Relaxed structures: V4Cr2Mn3

One point defect at a time was put into V4Cr2Mn3: V vacancy (next to 3 Cr, 7 Mn and 4 V); V-on-Cr antisite. The perfect cell has 36 atoms. Its lattice was held, and the atoms relaxed.

V4Cr2Mn3 (P-3m1), relaxed in PBEsol:
{"group": "P-3m1", "cell": {"a": 4.012, "c": 7.434}, "sites": [["Cr", "2d", "1/3", "2/3", 0.2284], ["Mn", "1a", 0, 0, 0], ["Mn", "2d", "1/3", "2/3", 0.5505], ["V", "2c", 0, 0, 0.3314], ["V", "2d", "1/3", "2/3", 0.888]]}

A neutral V vacancy (next to 3 Cr, 7 Mn and 4 V) in V4Cr2Mn3 (P-3m1), 36-atom cell, relaxed in r2SCAN:
{"group": "P3m1", "cell": {"a": 8.065, "c": 7.49}, "sites": [["Cr", "1b", "1/3", "2/3", 0.7723], ["Cr", "1c", "2/3", "1/3", 0.2311], ["Cr", "3d", 0.1668, 0.3336, 0.23], ["Cr", "3d", 0.3269, 0.1635, 0.7648], ["Mn", "1a", 0, 0, 0.0073], ["Mn", "1b", "1/3", "2/3", 0.4539], ["Mn", "1c", "2/3", "1/3", 0.5489], ["Mn", "3d", 0.1677, 0.3354, 0.5486], ["Mn", "3d", 0.3312, 0.1656, 0.4527], ["Mn", "3d", 0.5004, 0.0008, 0.9988], ["V", "1a", 0, 0, 0.35], ["V", "1b", "1/3", "2/3", 0.1074], ["V", "1c", "2/3", "1/3", 0.8893], ["V", "3d", 0.1638, 0.3276, 0.885], ["V", "3d", 0.3291, 0.1645, 0.1112], ["V", "3d", 0.5002, 0.0004, 0.3288], ["V", "3d", 0.501, 0.0019, 0.6703]]}

A neutral V vacancy (next to 3 Cr, 7 Mn and 4 V) in V4Cr2Mn3 (P-3m1), 36-atom cell, relaxed in PBEsol:
{"group": "P3m1", "cell": {"a": 8.024, "c": 7.434}, "sites": [["Cr", "1a", 0, 0, 0.7729], ["Cr", "1b", "1/3", "2/3", 0.2296], ["Cr", "3d", 0.3332, 0.1666, 0.2294], ["Cr", "3d", 0.5028, 0.0055, 0.766], ["Mn", "1a", 0, 0, 0.4534], ["Mn", "1b", "1/3", "2/3", 0.5492], ["Mn", "1c", "2/3", "1/3", 0.0067], ["Mn", "3d", 0.1669, 0.3337, 0.9989], ["Mn", "3d", 0.3323, 0.1662, 0.5498], ["Mn", "3d", 0.5008, 0.0017, 0.4514], ["V", "1a", 0, 0, 0.1077], ["V", "1b", "1/3", "2/3", 0.889], ["V", "1c", "2/3", "1/3", 0.3504], ["V", "3d", 0.1668, 0.3336, 0.3297], ["V", "3d", 0.1676, 0.3352, 0.6696], ["V", "3d", 0.3396, 0.1698, 0.8846], ["V", "3d", 0.5021, 0.0041, 0.1114]]}

A neutral V-on-Cr antisite in V4Cr2Mn3 (P-3m1), 36-atom cell, relaxed in r2SCAN:
{"group": "P3m1", "cell": {"a": 8.065, "c": 7.49}, "sites": [["Cr", "1a", 0, 0, 0.77], ["Cr", "3d", 0.3332, 0.1666, 0.2288], ["Cr", "3d", 0.5002, 0.0003, 0.7709], ["Mn", "1a", 0, 0, 0.4498], ["Mn", "1b", "1/3", "2/3", 0.5508], ["Mn", "1c", "2/3", "1/3", 0.0002], ["Mn", "3d", 0.1664, 0.3328, 0.9993], ["Mn", "3d", 0.3341, 0.1671, 0.5499], ["Mn", "3d", 0.5006, 0.0012, 0.4512], ["V", "1a", 0, 0, 0.1102], ["V", "1b", "1/3", "2/3", 0.2321], ["V", "1b", "1/3", "2/3", 0.8867], ["V", "1c", "2/3", "1/3", 0.3314], ["V", "1c", "2/3", "1/3", 0.6707], ["V", "3d", 0.1648, 0.3297, 0.3311], ["V", "3d", 0.1665, 0.333, 0.6694], ["V", "3d", 0.3328, 0.1664, 0.8875], ["V", "3d", 0.5012, 0.0025, 0.1113]]}

A neutral V-on-Cr antisite in V4Cr2Mn3 (P-3m1), 36-atom cell, relaxed in PBEsol:
{"group": "P3m1", "cell": {"a": 8.024, "c": 7.434}, "sites": [["Cr", "1a", 0, 0, 0.7708], ["Cr", "3d", 0.3332, 0.1666, 0.2281], ["Cr", "3d", 0.5002, 0.0004, 0.7717], ["Mn", "1a", 0, 0, 0.449], ["Mn", "1b", "1/3", "2/3", 0.5516], ["Mn", "1c", "2/3", "1/3", 0.0002], ["Mn", "3d", 0.1663, 0.3327, 0.9992], ["Mn", "3d", 0.334, 0.167, 0.5508], ["Mn", "3d", 0.5006, 0.0012, 0.4503], ["V", "1a", 0, 0, 0.1104], ["V", "1b", "1/3", "2/3", 0.2308], ["V", "1b", "1/3", "2/3", 0.8868], ["V", "1c", "2/3", "1/3", 0.3321], ["V", "1c", "2/3", "1/3", 0.6699], ["V", "3d", 0.1651, 0.3302, 0.3319], ["V", "3d", 0.1665, 0.3329, 0.6685], ["V", "3d", 0.3328, 0.1664, 0.8876], ["V", "3d", 0.5011, 0.0022, 0.1114]]}
